Relaxed structures: Mg3S2Se

In Mg3S2Se, a fraction x of the Se atoms was replaced by Te. Every composition used one cell of 12 atoms with 2 of these sites, and the atoms and the lattice relaxed.

Mg6S4TeSe (P1), relaxed in PBEsol (VASP):
12
Lattice="3.5602 -6.1822 0.0076 3.5602 6.1825 0.0048 -2.355 -0.0012 6.7239" pbc="T T T"
Mg 3.561 -1.018 0.084
Mg 3.538 -5.166 0.217
S 2.369 -3.058 0.832
S 5.936 -1.1 0.832
S 2.374 1.049 0.824
Mg 2.519 -2.959 3.279
Mg 2.232 1.095 3.265
Mg 2.425 4.931 3.268
Se 1.201 -1.016 4.232
Te 4.778 1.013 4.208
S 1.196 3.072 4.225
Mg 1.216 3.073 6.708

Mg6S4TeSe (P1), relaxed in r2SCAN (VASP):
12
Lattice="3.5659 -6.1891 0.0059 3.5661 6.1896 0.004 -2.3611 -0.0008 6.7326" pbc="T T T"
Mg 3.567 -1.021 0.076
Mg 3.545 -5.171 0.213
S 2.375 -3.061 0.834
S 5.945 -1.101 0.835
S 2.378 1.049 0.829
Mg 2.52 -2.964 3.284
Mg 2.235 1.095 3.272
Mg 2.427 4.942 3.275
Se 1.201 -1.019 4.231
Te 4.782 1.016 4.213
S 1.197 3.077 4.225
Mg 1.215 3.077 6.715

Mg3S2Te (Cm), relaxed in PBEsol (VASP):
{"group": "Cm", "cell": {"a": 7.216, "b": 12.541, "c": 7.227, "beta": 109.13}, "sites": [["Mg", "2a", 0.2298, 0, 0.5191], ["Mg", "2a", 0.2488, 0.5, 0.005], ["Mg", "4b", 0.241, 0.1683, 0.9684], ["Mg", "4b", 0.2677, 0.3498, 0.522], ["S", "2a", 0.3742, 0.5, 0.3717], ["S", "2a", 0.376, 0, 0.8776], ["S", "4b", 0.376, 0.3386, 0.8793], ["Te", "4b", 0.3717, 0.1688, 0.3717]]}

Mg3S2Te (Cm), relaxed in r2SCAN (VASP):
{"group": "Cm", "cell": {"a": 7.234, "b": 12.562, "c": 7.242, "beta": 109.19}, "sites": [["Mg", "2a", 0.2298, 0, 0.5186], ["Mg", "2a", 0.249, 0.5, 0.005], ["Mg", "4b", 0.2411, 0.1682, 0.9694], ["Mg", "4b", 0.2677, 0.3495, 0.5214], ["S", "2a", 0.3743, 0.5, 0.3728], ["S", "2a", 0.3753, 0, 0.8768], ["S", "4b", 0.3757, 0.3384, 0.8784], ["Te", "4b", 0.3721, 0.1686, 0.3722]]}
